Computed properties of Y4CdAuZn2 (P2/m)

Y4CdAuZn2 was built from Y2AuZn (Pmma) by making a 2 + 2 superlattice of Au and Cd (100) planes ({110} on the underlying cubic axes).

How was it computed?
We optimised the atoms and lattice with plane-wave r2SCAN in VASP, keeping the symmetry. For comparison we relaxed it with PBEsol (VASP) and the machine-learned potential MACE-MPA-0.

Computing times, on virtual CPUs of a shared AMD EPYC server
Method | k-points | One run
r2SCAN (VASP) | 8×3×3 | not given
r2SCAN (GPAW) | 8×3×3 | 56 min on 8 CPUs
PBEsol (VASP) | 8×3×3 | not given
MACE-MPA-0 | n/a | under 1 s on 1 CPU
One run is the wall time to compute the 16-atom cell from scratch, at fixed geometry with those k-points, plus any analysis of its bands, orbitals and charges, which differs between methods.

The density of states is a broadened average over interpolated bands, and can be 20% or more from the value at the Fermi level itself.

What does the calculation predict?
Method | Formation energy (eV/atom) | Volume per atom (Å³) | Bulk modulus (GPa) | Density of states within 0.4 eV of E_F (states/eV per atom)
r2SCAN | −0.548 | 23.56 | n/a | 0.68
PBEsol | −0.493 | 22.73 | n/a | 0.82
MACE-MPA-0 | −0.489 | 23.97 | 61 | n/a

It has no band gap in r2SCAN.

What is known of its stability?
At 0 K, MACE-MPA-0 finds no imaginary vibration in a supercell of 64 atoms.

Where are the atoms?
data_Y4CdAuZn2
_symmetry_space_group_name_H-M 'P2/m'
_symmetry_Int_Tables_number 10
_cell_length_a 10.202
_cell_length_b 3.621
_cell_length_c 10.205
_cell_angle_alpha 90
_cell_angle_beta 90.36
_cell_angle_gamma 90
loop_
_atom_site_label
_atom_site_fract_x
_atom_site_fract_y
_atom_site_fract_z
Zn1 0.1192 0.5 0.6179
Zn2 0.1221 0.5 0.1256
Y1 0.1191 0 0.372
Y2 0.1228 0 0.8765
Y3 0.635 0 0.3622
Y4 0.3746 0 0.1183
Cd1 0.376 0.5 0.3826
Au1 0.6281 0.5 0.1231